Tetragonal NbAu2 from first principles

NbAu2 was built from HfAu2 (I4/mmm) by replacing Hf by Nb.

How was it computed?
We optimised the atoms and lattice with plane-wave r2SCAN in our DFT code, keeping the symmetry. For comparison we relaxed it with PBEsol (our DFT code).

Computing times, on virtual CPUs of a shared AMD EPYC server
Method | k-points | One run
r2SCAN (our DFT code) | 11×11×11 | 28 s on 1 CPU
PBEsol (our DFT code) | 11×11×11 | 15 s on 1 CPU
r2SCAN+rVV10 (VASP) | 11×11×11 | not given
HSE06 (our DFT code) | 9×9×9 | 26 s on 4 CPUs
One run is the wall time to compute the 3-atom cell from scratch, at fixed geometry with those k-points, plus any analysis of its bands, orbitals and charges, which differs between methods.

A machine-learned potential finds that this structure, once disturbed, distorts and gains at least 64 meV per atom. The plasma energy is the unscreened one, from the bands' slopes on the Fermi surface, which was sampled on a fine grid of its own, and not on the k-mesh. It is not the plasmon's energy, which is shifted by transitions between bands. Among metals that have been measured, Drude fits to optical data mostly come within 10% of such values for simple and noble metals. They are up to about 40% lower for transition metals and their compounds, and lower still for strongly correlated ones. The mean over directions is a root mean square. Spin-orbit coupling can matter with Au: in tests on metals with 5d elements, it lowered the plasma energy by 5% typically and 17% at most. The product ρλ of resistivity and mean free path follows from the Fermi surface alone, which was sampled on a fine grid of its own, and not on the k-mesh. It assumes one mean free path λ for all electrons, and gives neither ρ nor λ by itself. The smaller it is, the less resistivity a thin film's or wire's surfaces add. As a guide to real films it is rough: among metals that have been measured, fits to resistivity against thickness match it for some, and are larger for most, at times tenfold. The mean over directions is a harmonic one. Spin-orbit coupling can matter with Au: in tests on W and Pt, it raised ρλ by 10 to 25%.

What does the calculation predict?
Formation energy (eV/atom): r2SCAN gives −0.055, PBEsol gives −0.084
Volume per atom (Å³): r2SCAN gives 17.46, PBEsol gives 17.06
Drude plasma energy (mean over directions), in eV: r2SCAN gives 4.06, PBEsol gives 3.94
Resistivity times mean free path, ρλ (mean over directions), in 10⁻¹⁶ Ω m²: r2SCAN gives 13.2, PBEsol gives 12.9

It has no band gap in r2SCAN, and the states at the Fermi level are mainly Nb d. It has none in HSE06 either.

What is known of its stability?
At 0 K, PBEsol finds it unstable against strain, though local-orbital optB88-vdW in the program CP2K finds no imaginary vibration at the zone centre.

Where are the atoms?
The crystal is tetragonal (I4/mmm). Its primitive cell in POSCAR format:
NbAu2
1.0
0 -3.4459 0
-3.4459 0 0
1.7229 -1.7229 -4.4113
Nb Au
1 2
Direct
0 0 0
0.3314 0.6686 0.3373
0.6686 0.3314 0.6627